Relaxed structures: Co3Pt5

In Co3Pt5, every Pt atom was replaced by Ni, Rh or Pd. Each began in the structure of Co3Pt5, and the atoms and the lattice relaxed within its symmetry.

Co3Pt5 (P4/mmm), spin-polarized, relaxed in BEEF-vdW (VASP):
{"group": "P4/mmm", "cell": {"a": 2.741, "c": 15.202}, "sites": [["Co", "1a", 0, 0, 0], ["Co", "2h", 0.5, 0.5, 0.3777], ["Pt", "1b", 0, 0, 0.5], ["Pt", "2g", 0, 0, 0.2603], ["Pt", "2h", 0.5, 0.5, 0.1186]]}

Co3Pt5 (P4/mmm), spin-polarized, relaxed in LDA (Quantum ESPRESSO):
{"group": "P4/mmm", "cell": {"a": 2.671, "c": 14.731}, "sites": [["Co", "1a", 0, 0, 0], ["Co", "2h", 0.5, 0.5, 0.378], ["Pt", "1b", 0, 0, 0.5], ["Pt", "2g", 0, 0, 0.2604], ["Pt", "2h", 0.5, 0.5, 0.1188]]}

Co3Pd5 (P4/mmm), spin-polarized, relaxed in BEEF-vdW (VASP):
{"group": "P4/mmm", "cell": {"a": 2.737, "c": 15.11}, "sites": [["Co", "1a", 0, 0, 0], ["Co", "2h", 0.5, 0.5, 0.3771], ["Pd", "1b", 0, 0, 0.5], ["Pd", "2g", 0, 0, 0.2595], ["Pd", "2h", 0.5, 0.5, 0.1185]]}

Co3Rh5 (P4/mmm), held on the lattice of Co3Pt5, spin-polarized, relaxed in PBEsol (VASP) (doubtful):
{"group": "P4/mmm", "cell": {"a": 2.69, "c": 14.888}, "sites": [["Co", "1a", 0, 0, 0], ["Co", "2h", 0.5, 0.5, 0.3767], ["Rh", "1b", 0, 0, 0.5], ["Rh", "2g", 0, 0, 0.2548], ["Rh", "2h", 0.5, 0.5, 0.1219]]}
